Relaxed structures: ScAg2GaS4

In ScAg2GaS4, one Ga atom in 5 was replaced by Zn, Hg or Pb. All runs used one cell of 40 atoms, in which the atoms and the lattice relaxed.

ScAg2GaS4 (I-4), relaxed in r2SCAN+rVV10:
{"group": "I-4", "cell": {"a": 5.705, "c": 11.079}, "sites": [["Ag", "2a", 0, 0, 0], ["Ag", "2c", 0, 0.5, 0.25], ["Ga", "2d", 0, 0.5, 0.75], ["S", "8g", 0.2227, 0.2641, 0.6307], ["Sc", "2b", 0, 0, 0.5]]}

Zn substituting for Ga in ScAg2GaS4 (I-4), 1 in 5, relaxed in r2SCAN:
{"group": "I-4", "cell": {"a": 12.843, "c": 11.074}, "sites": [["Ag", "2a", 0, 0, 0], ["Ag", "2c", 0, 0.5, 0.25], ["Ag", "8g", 0.0967, 0.2992, 0.495], ["Ag", "8g", 0.1038, 0.8016, 0.753], ["Ga", "8g", 0.1015, 0.2997, 0.9975], ["S", "8g", 0.0368, 0.6574, 0.1165], ["S", "8g", 0.0424, 0.1408, 0.3771], ["S", "8g", 0.0587, 0.1608, 0.8791], ["S", "8g", 0.0613, 0.6432, 0.6218], ["S", "8g", 0.2403, 0.7412, 0.3839], ["Sc", "2d", 0, 0.5, 0.75], ["Sc", "8g", 0.0976, 0.7982, 0.25], ["Zn", "2b", 0, 0, 0.5]]}

Zn substituting for Ga in ScAg2GaS4 (I-4), 1 in 5, relaxed in PBEsol:
{"group": "I-4", "cell": {"a": 12.605, "c": 11.106}, "sites": [["Ag", "2a", 0, 0, 0], ["Ag", "2c", 0, 0.5, 0.25], ["Ag", "8g", 0.0964, 0.3002, 0.4939], ["Ag", "8g", 0.1043, 0.8009, 0.7529], ["Ga", "8g", 0.102, 0.2991, 0.9971], ["S", "8g", 0.0374, 0.6554, 0.1171], ["S", "8g", 0.0444, 0.1414, 0.3773], ["S", "8g", 0.0561, 0.1588, 0.8785], ["S", "8g", 0.0596, 0.6456, 0.6216], ["S", "8g", 0.2429, 0.7438, 0.3846], ["Sc", "2d", 0, 0.5, 0.75], ["Sc", "8g", 0.0977, 0.798, 0.2504], ["Zn", "2b", 0, 0, 0.5]]}

Zn substituting for Ga in ScAg2GaS4 (I-4), 1 in 5, relaxed in r2SCAN+rVV10:
{"group": "I-4", "cell": {"a": 12.776, "c": 11.032}, "sites": [["Ag", "2a", 0, 0, 0], ["Ag", "2c", 0, 0.5, 0.25], ["Ag", "8g", 0.0964, 0.2996, 0.4946], ["Ag", "8g", 0.104, 0.8015, 0.7534], ["Ga", "8g", 0.1018, 0.2995, 0.9972], ["S", "8g", 0.0366, 0.6569, 0.1163], ["S", "8g", 0.0429, 0.1408, 0.3772], ["S", "8g", 0.0582, 0.1604, 0.8789], ["S", "8g", 0.061, 0.6439, 0.622], ["S", "8g", 0.2408, 0.7419, 0.3844], ["Sc", "2d", 0, 0.5, 0.75], ["Sc", "8g", 0.0975, 0.798, 0.2501], ["Zn", "2b", 0, 0, 0.5]]}

Hg substituting for Ga in ScAg2GaS4 (I-4), 1 in 5, relaxed in r2SCAN:
{"group": "I-4", "cell": {"a": 12.882, "c": 11.154}, "sites": [["Ag", "2a", 0, 0, 0], ["Ag", "2c", 0, 0.5, 0.25], ["Ag", "8g", 0.0958, 0.3032, 0.4985], ["Ag", "8g", 0.1047, 0.7964, 0.7629], ["Ga", "8g", 0.1031, 0.3004, 0.9962], ["Hg", "2b", 0, 0, 0.5], ["S", "8g", 0.0344, 0.6556, 0.1141], ["S", "8g", 0.0493, 0.1519, 0.3655], ["S", "8g", 0.06, 0.1608, 0.8803], ["S", "8g", 0.0616, 0.6437, 0.6242], ["S", "8g", 0.2361, 0.7435, 0.3865], ["Sc", "2d", 0, 0.5, 0.75], ["Sc", "8g", 0.0971, 0.7954, 0.2457]]}

Hg substituting for Ga in ScAg2GaS4 (I-4), 1 in 5, relaxed in PBEsol:
{"group": "I-4", "cell": {"a": 12.646, "c": 11.178}, "sites": [["Ag", "2a", 0, 0, 0], ["Ag", "2c", 0, 0.5, 0.25], ["Ag", "8g", 0.0957, 0.3047, 0.4954], ["Ag", "8g", 0.1054, 0.7944, 0.7606], ["Ga", "8g", 0.1034, 0.2993, 0.9961], ["Hg", "2b", 0, 0, 0.5], ["S", "8g", 0.0345, 0.6545, 0.1162], ["S", "8g", 0.0509, 0.1524, 0.3659], ["S", "8g", 0.0564, 0.159, 0.8794], ["S", "8g", 0.0597, 0.6454, 0.6228], ["S", "8g", 0.2393, 0.7464, 0.3876], ["Sc", "2d", 0, 0.5, 0.75], ["Sc", "8g", 0.0983, 0.7961, 0.2467]]}

Hg substituting for Ga in ScAg2GaS4 (I-4), 1 in 5, relaxed in r2SCAN+rVV10:
{"group": "I-4", "cell": {"a": 12.815, "c": 11.109}, "sites": [["Ag", "2a", 0, 0, 0], ["Ag", "2c", 0, 0.5, 0.25], ["Ag", "8g", 0.0955, 0.3035, 0.499], ["Ag", "8g", 0.1048, 0.7961, 0.7639], ["Ga", "8g", 0.1032, 0.3004, 0.9959], ["Hg", "2b", 0, 0, 0.5], ["S", "8g", 0.0344, 0.6551, 0.1139], ["S", "8g", 0.0503, 0.152, 0.3658], ["S", "8g", 0.0597, 0.1603, 0.8801], ["S", "8g", 0.0615, 0.6444, 0.6246], ["S", "8g", 0.2361, 0.7441, 0.3869], ["Sc", "2d", 0, 0.5, 0.75], ["Sc", "8g", 0.0967, 0.7954, 0.2458]]}

Pb substituting for Ga in ScAg2GaS4 (I-4), 1 in 5, spin-polarized, relaxed in r2SCAN:
{"group": "I-4", "cell": {"a": 12.861, "c": 11.31}, "sites": [["Ag", "2a", 0, 0, 0], ["Ag", "2c", 0, 0.5, 0.25], ["Ag", "8g", 0.0945, 0.3048, 0.4991], ["Ag", "8g", 0.1028, 0.7933, 0.7669], ["Ga", "8g", 0.1045, 0.3011, 0.9958], ["Pb", "2b", 0, 0, 0.5], ["S", "8g", 0.0331, 0.6538, 0.1126], ["S", "8g", 0.0498, 0.1581, 0.3562], ["S", "8g", 0.0617, 0.6437, 0.625], ["S", "8g", 0.0617, 0.161, 0.8818], ["S", "8g", 0.2352, 0.7448, 0.3881], ["Sc", "2d", 0, 0.5, 0.75], ["Sc", "8g", 0.101, 0.7913, 0.2412]]}

Pb substituting for Ga in ScAg2GaS4 (I-4), 1 in 5, spin-polarized, relaxed in PBEsol:
{"group": "I-4", "cell": {"a": 12.608, "c": 11.353}, "sites": [["Ag", "2a", 0, 0, 0], ["Ag", "2c", 0, 0.5, 0.25], ["Ag", "8g", 0.0932, 0.3058, 0.4945], ["Ag", "8g", 0.105, 0.792, 0.7645], ["Ga", "8g", 0.1046, 0.2995, 0.995], ["Pb", "2b", 0, 0, 0.5], ["S", "8g", 0.0327, 0.6523, 0.1144], ["S", "8g", 0.0501, 0.1596, 0.3545], ["S", "8g", 0.0576, 0.1589, 0.8802], ["S", "8g", 0.0597, 0.6458, 0.6239], ["S", "8g", 0.2389, 0.7483, 0.3908], ["Sc", "2d", 0, 0.5, 0.75], ["Sc", "8g", 0.1039, 0.7908, 0.2417]]}

Pb substituting for Ga in ScAg2GaS4 (I-4), 1 in 5, spin-polarized, relaxed in r2SCAN+rVV10:
{"group": "I-4", "cell": {"a": 12.778, "c": 11.288}, "sites": [["Ag", "2a", 0, 0, 0], ["Ag", "2c", 0, 0.5, 0.25], ["Ag", "8g", 0.0935, 0.3049, 0.4977], ["Ag", "8g", 0.1033, 0.7923, 0.7682], ["Ga", "8g", 0.1049, 0.3008, 0.9954], ["Pb", "2b", 0, 0, 0.5], ["S", "8g", 0.0327, 0.6533, 0.1125], ["S", "8g", 0.0507, 0.1578, 0.3553], ["S", "8g", 0.0612, 0.1604, 0.8817], ["S", "8g", 0.0613, 0.6445, 0.6252], ["S", "8g", 0.2353, 0.7462, 0.3893], ["Sc", "2d", 0, 0.5, 0.75], ["Sc", "8g", 0.1011, 0.791, 0.2413]]}
